Ca3Ta2O8 (R-3m)

Ca3Ta2O8 was built from Ba3Nb2O8 (R-3m) by replacing Nb by Ta, then replacing Ba by Ca.

The geometry is from r2SCAN (our DFT code, 500 eV cutoff) under symmetry constraints. Single-point runs followed with the hybrid HSE06 (VASP). Values from PBEsol (our DFT code) and the machine-learned potential SevenNet-0 follow a separate relaxation.

Computing times, on virtual CPUs of a shared AMD EPYC server
Method | k-points | One run
r2SCAN (our DFT code) | 6×6×6 | 43 s on 1 CPU
PBEsol (our DFT code) | 6×6×6 | 24 s on 1 CPU
HSE06 (VASP) | 3×3×3 | not given
HSEsol (our DFT code) | 3×3×3 | 46 s on 1 CPU
HSE06+BSE (VASP) | 5×5×5 | not given
SevenNet-0 | n/a | under 1 s on 1 CPU
One run is the wall time to compute the 13-atom cell from scratch, at fixed geometry with those k-points, plus any analysis of its bands, orbitals and charges, which differs between methods. The time of a method with +BSE in its name includes its semilocal bands and screening, but not the run whose gap it borrows.

A machine-learned potential finds that this structure, once disturbed, distorts and gains at least 75 meV per atom. A static permittivity above about 25 can be sensitive to the pseudopotential for Ta. Programs then differ by 10 to 40%, and two that agree can share an error.

Trigonal, R-3m (No. 166, hexagonal axes), with a = 5.899 Å, c = 18.709 Å
O 6c (0, 0, 0.3036), 18h (0.1605, 0.3210, 0.0982)
Ta 6c (0, 0, 0.4007)
Ca 3a (0, 0, 0), 6c (0, 0, 0.1856)

Ta has 4 O at 1.82 to 1.86 Å.

Property | r2SCAN | HSE06 | PBEsol | SevenNet-0
Band gap (eV) | 4.79 | 5.72 | 4.08 | n/a
Formation energy (eV/atom) | −3.181 | n/a | −2.977 | −2.973
Volume per atom (Å³) | 14.46 | n/a | 14.30 | 15.07
Mean static permittivity | 36.6 | n/a | 35.6 | n/a
Harmonic-mean electron mass (m_e) | 0.463 | n/a | 0.449 | n/a
Mean electronic permittivity | 3.40 | n/a | 3.69 | n/a
Highest TO phonon at Γ (cm⁻¹) | 923 | n/a | 910 | 887

In r2SCAN the gap is direct; the valence edge is mainly O p; the conduction edge is mainly Ca s and O s. Excitons were added by the Bethe-Salpeter equation (HSE06+BSE, in VASP), on PBEsol bands moved rigidly to the gap of HSE06. The equation's k-mesh and limited bands can put its refractive index 5% off, or 10% near the absorption edge. HSE06's gap is often 1 to 3 eV too narrow in a wide-gap crystal, and about 1 eV in a thin film, which puts the excitons too low by as much, and an index up to 15% too high. In HSE06+BSE, the mean refractive index at 589 nm is 1.97.

At 0 K, r2SCAN finds it unstable, with imaginary vibration at the zone centre (down to 86i cm⁻¹).